Relaxed structures: MgMoF6

In MgMoF6, one Mo atom in 4 was replaced by In or Ta. All runs used one cell of 32 atoms, in which the atoms and the lattice relaxed.

In substituting for Mo in MgMoF6 (R-3), 1 in 4, spin-polarized, relaxed in PBEsol:
{"group": "R-3", "cell": {"a": 11.175, "c": 13.708}, "sites": [["F", "18f", 0.0049, 0.2591, 0.7536], ["F", "18f", 0.0063, 0.7599, 0.7521], ["F", "18f", 0.0786, 0.1681, 0.916], ["F", "18f", 0.079, 0.9047, 0.4129], ["In", "3b", 0, 0, 0.5], ["Mg", "3a", 0, 0, 0], ["Mg", "9e", 0, 0.5, 0], ["Mo", "9d", 0, 0.5, 0.5]]}

Ta substituting for Mo in MgMoF6 (R-3), 1 in 4, spin-polarized, relaxed in PBEsol:
{"group": "R-3", "cell": {"a": 11.062, "c": 13.618}, "sites": [["F", "18f", 0.0086, 0.7701, 0.7389], ["F", "18f", 0.0132, 0.7418, 0.2395], ["F", "18f", 0.0492, 0.8906, 0.4193], ["F", "18f", 0.0825, 0.9146, 0.9165], ["Mg", "3a", 0, 0, 0], ["Mg", "9e", 0, 0.5, 0], ["Mo", "9d", 0, 0.5, 0.5], ["Ta", "3b", 0, 0, 0.5]]}
